Relaxed structures: YRu2Si2

One point defect at a time was put into YRu2Si2: Ru-on-Y antisite; Ru vacancy; Y-on-Ru antisite. The perfect cell has 25 atoms. Its lattice was held, and the atoms relaxed.

A neutral Ru-on-Y antisite in YRu2Si2 (I4/mmm), 25-atom cell, relaxed in r2SCAN (VASP):
25
Lattice="2.0834 -6.2501 -4.767 -2.0834 6.2501 -4.767 6.2501 2.0834 -4.767" pbc="T T T"
Ru 6.287 0.017 -11.932
Ru 4.184 2.095 -11.839
Y 4.226 0.007 -9.537
Y 4.245 4.163 -9.537
Si 2.13 -2.108 -8.266
Si 6.288 -2.114 -8.267
Si 2.089 2.091 -8.313
Si 2.117 6.308 -8.25
Ru 2.104 0.006 -7.171
Ru 0.036 2.051 -7.188
Ru 4.184 2.095 -7.234
Ru 2.126 4.181 -7.176
Ru 4.209 -2.07 -7.13
Ru 6.287 0.017 -7.141
Si 4.2 0.058 -6.056
Si 4.172 -4.159 -5.994
Si 0.038 0.002 -6.022
Si 0.047 4.142 -6.04
Si 4.204 4.136 -6.04
Y 2.089 -2.046 -4.77
Ru 5.327 1.969 -4.77
Y 2.136 2.093 -4.77
Si 0.038 0.002 -3.517
Ru 2.104 0.006 -2.368
Ru 0.036 2.051 -2.351

A neutral Ru-on-Y antisite in YRu2Si2 (I4/mmm), 25-atom cell, relaxed in PBEsol (VASP):
25
Lattice="2.0688 -6.2063 -4.7491 -2.0688 6.2063 -4.7491 6.2063 2.0688 -4.7491" pbc="T T T"
Ru 6.238 0.019 -11.897
Ru 4.157 2.079 -11.817
Y 4.198 0.006 -9.501
Y 4.207 4.127 -9.501
Si 2.11 -2.097 -8.253
Si 6.239 -2.092 -8.255
Si 2.078 2.077 -8.291
Si 2.095 6.256 -8.244
Ru 0.032 2.034 -7.168
Ru 4.157 2.079 -7.184
Ru 4.176 -2.057 -7.108
Ru 2.085 0.004 -7.15
Ru 6.238 0.019 -7.105
Ru 2.107 4.149 -7.144
Si 4.146 -4.13 -5.962
Si 0.034 0 -5.99
Si 4.164 0.049 -6.009
Si 0.041 4.11 -5.999
Si 4.171 4.114 -5.998
Y 2.078 -2.033 -4.752
Ru 5.371 1.988 -4.752
Y 2.102 2.079 -4.752
Si 0.034 0 -3.513
Ru 2.085 0.004 -2.353
Ru 0.032 2.034 -2.335

A neutral Ru vacancy in YRu2Si2 (I4/mmm), 25-atom cell, relaxed in r2SCAN (VASP):
{"group": "I-4", "cell": {"a": 9.317, "c": 9.534}, "sites": [["Ru", "2c", 0, 0.5, 0.25], ["Ru", "8g", 0.1016, 0.2008, 0.25], ["Ru", "8g", 0.1019, 0.1978, 0.7482], ["Si", "4e", 0, 0, 0.1323], ["Si", "8g", 0.0974, 0.6972, 0.3718], ["Si", "8g", 0.0974, 0.6943, 0.642], ["Y", "2b", 0, 0, 0.5], ["Y", "8g", 0.0992, 0.6992, 0.9957]]}

A neutral Ru vacancy in YRu2Si2 (I4/mmm), 25-atom cell, relaxed in PBEsol (VASP):
{"group": "I-4", "cell": {"a": 9.252, "c": 9.498}, "sites": [["Ru", "2c", 0, 0.5, 0.25], ["Ru", "8g", 0.1024, 0.197, 0.7476], ["Ru", "8g", 0.1024, 0.2008, 0.2507], ["Si", "4e", 0, 0, 0.1312], ["Si", "8g", 0.0957, 0.6906, 0.6426], ["Si", "8g", 0.097, 0.6969, 0.3741], ["Y", "2b", 0, 0, 0.5], ["Y", "8g", 0.0993, 0.6999, 0.9967]]}

A neutral Y-on-Ru antisite in YRu2Si2 (I4/mmm), 25-atom cell, relaxed in r2SCAN (VASP):
{"group": "I-4", "cell": {"a": 9.317, "c": 9.534}, "sites": [["Ru", "2c", 0, 0.5, 0.25], ["Ru", "8g", 0.0974, 0.2, 0.2469], ["Ru", "8g", 0.0978, 0.2039, 0.7521], ["Si", "4e", 0, 0, 0.1293], ["Si", "8g", 0.1009, 0.7018, 0.3651], ["Si", "8g", 0.1094, 0.7227, 0.6162], ["Y", "2b", 0, 0, 0.5], ["Y", "2d", 0, 0.5, 0.75], ["Y", "8g", 0.0991, 0.707, 0.0092]]}

A neutral Y-on-Ru antisite in YRu2Si2 (I4/mmm), 25-atom cell, relaxed in PBEsol (VASP):
{"group": "I-4", "cell": {"a": 9.252, "c": 9.498}, "sites": [["Ru", "2c", 0, 0.5, 0.25], ["Ru", "8g", 0.0975, 0.1998, 0.2464], ["Ru", "8g", 0.0976, 0.2045, 0.7523], ["Si", "4e", 0, 0, 0.128], ["Si", "8g", 0.1007, 0.7021, 0.3658], ["Si", "8g", 0.1092, 0.7225, 0.6151], ["Y", "2b", 0, 0, 0.5], ["Y", "2d", 0, 0.5, 0.75], ["Y", "8g", 0.0988, 0.7061, 0.009]]}
